Relaxed structures: Ti3VO8

A uniaxial stress strained Ti3VO8 along [100]. Positive strain is tensile. Indices refer to the conventional cell of the ordered crystal (C222). On the tetragonal axes of the simpler crystal in which Ti and V aren't told apart, [100] is of the type <110>. The atoms and the rest of the lattice relaxed, so that the only stress is the imposed one.

Ti3VO8 (C222), spin-polarized, relaxed in PBEsol (GPAW):
{"group": "C222", "cell": {"a": 5.331, "b": 9.465, "c": 5.333}, "sites": [["O", "4g", 0, 0.2081, 0], ["O", "4h", 0, 0.2945, 0.5], ["O", "8l", 0.2478, 0.4603, 0.747], ["Ti", "2a", 0, 0, 0], ["Ti", "4k", 0.25, 0.25, 0.7498], ["V", "2c", 0, 0.5, 0.5]]}

Ti3VO8 (C222), -1% uniaxial strain along [100], spin-polarized, relaxed in PBEsol (GPAW):
{"group": "C222", "cell": {"a": 5.278, "b": 9.509, "c": 5.355}, "sites": [["O", "4g", 0, 0.2074, 0], ["O", "4h", 0, 0.2951, 0.5], ["O", "8l", 0.2478, 0.4597, 0.7469], ["Ti", "2a", 0, 0, 0], ["Ti", "4k", 0.25, 0.25, 0.7497], ["V", "2c", 0, 0.5, 0.5]]}

Ti3VO8 (C222), -2% uniaxial strain along [100], spin-polarized, relaxed in PBEsol (GPAW):
{"group": "C222", "cell": {"a": 5.224, "b": 9.554, "c": 5.378}, "sites": [["O", "4g", 0, 0.2067, 0], ["O", "4h", 0, 0.2957, 0.5], ["O", "8l", 0.2478, 0.4591, 0.7468], ["Ti", "2a", 0, 0, 0], ["Ti", "4k", 0.25, 0.25, 0.7497], ["V", "2c", 0, 0.5, 0.5]]}

Ti3VO8 (C222), -3% uniaxial strain along [100], spin-polarized, relaxed in PBEsol (GPAW):
{"group": "C222", "cell": {"a": 5.171, "b": 9.601, "c": 5.4}, "sites": [["O", "4g", 0, 0.206, 0], ["O", "4h", 0, 0.2964, 0.5], ["O", "8l", 0.2478, 0.4585, 0.7468], ["Ti", "2a", 0, 0, 0], ["Ti", "4k", 0.25, 0.25, 0.7497], ["V", "2c", 0, 0.5, 0.5]]}

Ti3VO8 (C222), -3% uniaxial strain along [100], spin-polarized, relaxed in r2SCAN (VASP):
{"group": "C222", "cell": {"a": 5.21, "b": 9.591, "c": 5.41}, "sites": [["O", "4g", 0, 0.2058, 0], ["O", "4h", 0, 0.294, 0.5], ["O", "8l", 0.2462, 0.4592, 0.7486], ["Ti", "2a", 0, 0, 0], ["Ti", "4k", 0.25, 0.25, 0.7483], ["V", "2c", 0, 0.5, 0.5]]}

Ti3VO8 (C222), -3% uniaxial strain along [100], other dimensions held, spin-polarized, relaxed in PBEsol (GPAW):
{"group": "C222", "cell": {"a": 5.171, "b": 9.465, "c": 5.333}, "sites": [["O", "4g", 0, 0.2078, 0], ["O", "4h", 0, 0.2947, 0.5], ["O", "8l", 0.2478, 0.4603, 0.7468], ["Ti", "2a", 0, 0, 0], ["Ti", "4k", 0.25, 0.25, 0.7497], ["V", "2c", 0, 0.5, 0.5]]}
